Relaxed structures: AgLiH2O2

Hydrostatic pressure was applied to AgLiH2O2. The atoms and the lattice relaxed at each pressure.

AgLiH2O2 (Pm), at 4 GPa, relaxed in PBEsol (VASP):
{"group": "Pm", "cell": {"a": 3.444, "b": 3.236, "c": 5.104, "beta": 103.12}, "sites": [["Ag", "1b", 0.1394, 0.5, 0.8198], ["H", "1a", 0.6068, 0, 0.5792], ["H", "1b", 0.3663, 0.5, 0.4006], ["Li", "1a", 0.7101, 0, 0.1483], ["O", "1a", 0.6294, 0, 0.7744], ["O", "1b", 0.548, 0.5, 0.2777]]}

AgLiH2O2 (Pm), at 8 GPa, relaxed in PBEsol (VASP):
{"group": "Pm", "cell": {"a": 3.381, "b": 3.216, "c": 4.965, "beta": 104.94}, "sites": [["Ag", "1b", 0.1251, 0.5, 0.8177], ["H", "1a", 0.5927, 0, 0.5677], ["H", "1b", 0.3826, 0.5, 0.4114], ["Li", "1a", 0.7343, 0, 0.1536], ["O", "1a", 0.6063, 0, 0.7674], ["O", "1b", 0.559, 0.5, 0.2822]]}

AgLiH2O2 (Pm), at 12 GPa, relaxed in PBEsol (VASP):
{"group": "Pm", "cell": {"a": 3.301, "b": 3.214, "c": 4.867, "beta": 105.99}, "sites": [["Ag", "1b", 0.1089, 0.5, 0.831], ["H", "1a", 0.5827, 0, 0.5553], ["H", "1b", 0.4042, 0.5, 0.4203], ["Li", "1a", 0.7525, 0, 0.1534], ["O", "1a", 0.5751, 0, 0.7551], ["O", "1b", 0.5766, 0.5, 0.2849]]}

AgLiH2O2 (Pm), at 16 GPa, relaxed in PBEsol (VASP):
{"group": "Pm", "cell": {"a": 3.223, "b": 3.207, "c": 4.814, "beta": 107.73}, "sites": [["Ag", "1b", 0.0957, 0.5, 0.8472], ["H", "1a", 0.5695, 0, 0.5422], ["H", "1b", 0.4288, 0.5, 0.4284], ["Li", "1a", 0.7663, 0, 0.1534], ["O", "1a", 0.5421, 0, 0.7395], ["O", "1b", 0.5975, 0.5, 0.2893]]}
